Relaxed structures: Ti3Ni3GeSi2

In Ti3Ni3GeSi2 at 12 GPa, every Ti atom was replaced by Nb, Hf or Ta. Each began in the structure of Ti3Ni3GeSi2, and the atoms and the lattice relaxed at 12 GPa within its symmetry.

Ti3Ni3GeSi2 (P-62m), at 12 GPa, relaxed in LDA (VASP):
{"group": "P-62m", "cell": {"a": 5.912, "c": 3.586}, "sites": [["Ge", "1b", 0, 0, 0.5], ["Ni", "3f", 0, 0.7475, 0], ["Si", "2c", "1/3", "2/3", 0], ["Ti", "3g", 0, 0.4276, 0.5]]}

Nb3Ni3GeSi2 (P-62m), at 12 GPa, relaxed in PBEsol (GPAW):
{"group": "P-62m", "cell": {"a": 6.074, "c": 3.631}, "sites": [["Ge", "1b", 0, 0, 0.5], ["Nb", "3g", 0, 0.4221, 0.5], ["Ni", "3f", 0, 0.7474, 0], ["Si", "2c", "1/3", "2/3", 0]]}

Hf3Ni3GeSi2 (P-62m), at 12 GPa, relaxed in PBEsol (GPAW):
{"group": "P-62m", "cell": {"a": 6.182, "c": 3.739}, "sites": [["Ge", "1b", 0, 0, 0.5], ["Hf", "3g", 0, 0.4249, 0.5], ["Ni", "3f", 0, 0.7483, 0], ["Si", "2c", "1/3", "2/3", 0]]}

Ta3Ni3GeSi2 (P-62m), at 12 GPa, relaxed in PBEsol (GPAW):
{"group": "P-62m", "cell": {"a": 6.065, "c": 3.641}, "sites": [["Ge", "1b", 0, 0, 0.5], ["Ni", "3f", 0, 0.7463, 0], ["Si", "2c", "1/3", "2/3", 0], ["Ta", "3g", 0, 0.423, 0.5]]}

Ta3Ni3GeSi2 (P-62m), at 12 GPa, relaxed in LDA (VASP):
{"group": "P-62m", "cell": {"a": 6.026, "c": 3.615}, "sites": [["Ge", "1b", 0, 0, 0.5], ["Ni", "3f", 0, 0.7466, 0], ["Si", "2c", "1/3", "2/3", 0], ["Ta", "3g", 0, 0.4226, 0.5]]}
